Computed properties of HfRh2Pt (P4/mmm)

This crystal was built from TiRh2Ni (P4/mmm) by replacing Ti by Hf, then replacing Ni by Pt.

r2SCAN: meta-GGA DFT (our DFT code), gave the structure
HSE06: hybrid DFT (our DFT code), relaxed for itself
PBEsol: plane-wave DFT (our DFT code), relaxed for itself
MACE-MPA-0: machine-learned potential, relaxed for itself

Computing times, on virtual CPUs of a shared Intel Xeon server
Method | k-points | One run
r2SCAN (our DFT code) | 9×9×9 | 61 s on 1 CPU
r2SCAN (VASP) | 9×9×9 | not given
PBEsol (our DFT code) | 9×9×9 | 40 s on 1 CPU
SCAN (VASP) | 9×9×9 | not given
TASK (VASP) | 9×9×9 | not given
HSE06 (our DFT code) | 7×7×7 | 72 s on 2 CPUs
HSE12 (our DFT code) | 7×7×7 | 71 s on 2 CPUs
RPA@PBEsol (VASP) | n/a | not given
MACE-MPA-0 | n/a | under 1 s on 1 CPU
PBEsol+DMFT (w2dynamics) | 14×14×14 | not given
One run is the wall time to compute the 4-atom cell from scratch, at fixed geometry with those k-points, plus any analysis of its bands, orbitals and charges, which differs between methods. The RPA's time for a cell covers about twenty starts of its program, on the primitive cell and several k-meshes, which count as one run. DMFT's k-points and times are for primitive cells, which can have fewer atoms, and one run covers its bands and all the iterations of its loop.

The Fermi velocity is from interpolated bands, which at times puts it 10 to 20% too low. HSE06 tends to make a metal's bands too wide and its moments too large, so a GGA is often nearer to measurement. The density of states is a broadened average over interpolated bands, and can be 20% or more from the value at the Fermi level itself.

The crystal is tetragonal (P4/mmm). Its primitive cell in extended XYZ format, in Å:
4
Lattice="3.9684 0 0 0 3.9684 0 0 0 3.8864" pbc="T T T"
Hf 0 0 0
Pt 1.984 1.984 0
Rh 0 1.984 1.943
Rh 1.984 0 1.943

Formation energy (eV/atom): r2SCAN gives −0.957, HSE06 gives −1.080, PBEsol gives −0.906, MACE-MPA-0 gives −0.935
Volume per atom (Å³): r2SCAN gives 15.30, HSE06 gives 15.18, PBEsol gives 15.05, MACE-MPA-0 gives 15.76
Bulk modulus (GPa): HSE06 gives 250, PBEsol gives 253, MACE-MPA-0 gives 223
Density of states at E_F (states/eV per atom): r2SCAN gives 0.60, HSE06 gives 0.42, PBEsol gives 0.63
Shear modulus (GPa): HSE06 gives 145, PBEsol gives 141, MACE-MPA-0 gives 112
Debye temperature from elasticity (K): HSE06 gives 404, PBEsol gives 399, MACE-MPA-0 gives 359
Highest phonon at Γ (cm⁻¹): r2SCAN gives 208, HSE06 gives 219, PBEsol gives 209, MACE-MPA-0 gives 181
Mean Fermi velocity (10⁵ m/s): r2SCAN gives 5.0, HSE06 gives 6.2, PBEsol gives 4.8

It has no band gap in r2SCAN, and the states at the Fermi level are mainly Rh d. It has none in HSE06 or HSE12 either. Dynamical mean-field theory (PBEsol+DMFT in w2dynamics; U = 4.5 eV and J = 0.67 eV on Rh d) describes the paramagnet at 600 K. Such results depend on U and J. The paramagnet is a Fermi liquid. It has a mass enhancement of 1.1 and no large unscreened d moment.

At 0 K, r2SCAN finds no imaginary vibration at the zone centre. The RPA's numerical error is about 5 meV per atom in a crystal with a clear gap and 15 in one without (40 in a magnetic metal), or at times three times that, so it doesn't resolve smaller differences. In RPA@PBEsol (VASP), at the r2SCAN geometry and so with some strain energy, this crystal's formation energy from the elements is −0.920 eV/atom.